TaRuCN (P4/mmm)

TaRuCN was built from TaNbCN (P4/mmm; itself made from NbN by substitution) by replacing Nb by Ru.

Method
Structure relaxed by r2SCAN in the program VASP. Relaxed separately: PBE (GPAW), the machine-learned potential PET-MAD-S 1.6 and LDA (VASP).

Computing times, on virtual CPUs of a shared server
Method | k-points | One run
r2SCAN (VASP) | 12×12×9 | not given
r2SCAN (GPAW) | 12×12×9 | 1.9 min on 6 CPUs
PBE (GPAW) | 12×12×9 | 2.9 min on 2 CPUs
LDA (VASP) | 12×12×9 | not given
r2SCAN+rVV10 (VASP) | 12×12×9 | not given
PET-MAD-S 1.6 | n/a | under 1 s on 1 CPU
One run is the wall time to compute the 4-atom cell from scratch, at fixed geometry with those k-points, plus any analysis of its bands, orbitals and charges, which differs between methods.

A machine-learned potential finds that this structure, once disturbed, distorts and gains at least 129 meV per atom. The density of states is a broadened average over interpolated bands, and can be 20% or more from the value at the Fermi level itself. The formation energy's elemental references include diamond-cubic C. The Fermi velocity is from interpolated bands, which at times puts it 10 to 20% too low.

Structure
{"space_group": "P4/mmm (No. 123)", "abc_angstrom": [3.072, 3.072, 4.431], "angles": [90, 90, 90], "sites": [["C", "1d", 0.5, 0.5, 0.5], ["N", "1a", 0, 0, 0], ["Ru", "1b", 0, 0, 0.5], ["Ta", "1c", 0.5, 0.5, 0]]}

Properties
Property | Method and value
Formation energy (eV/atom) | r2SCAN gives −0.117, PBE gives −0.017, PET-MAD-S 1.6 gives −0.170, LDA gives −0.204
Volume per atom (Å³) | r2SCAN gives 10.46, PBE gives 10.54, PET-MAD-S 1.6 gives 10.40, LDA gives 10.10
Bulk modulus (GPa) | PET-MAD-S 1.6 gives 302
Density of states at E_F (states/eV per atom) | r2SCAN gives 0.65, PBE gives 0.68, LDA gives 0.65
Mean Fermi velocity (10⁵ m/s) | r2SCAN gives 3.9, PBE gives 3.9, LDA gives 4.1

It has no band gap in r2SCAN, and the states at the Fermi level are mainly Ru d.

Stability
At 0 K, PET-MAD-S 1.6 finds it unstable, with imaginary vibration at the zone centre (down to 140i cm⁻¹).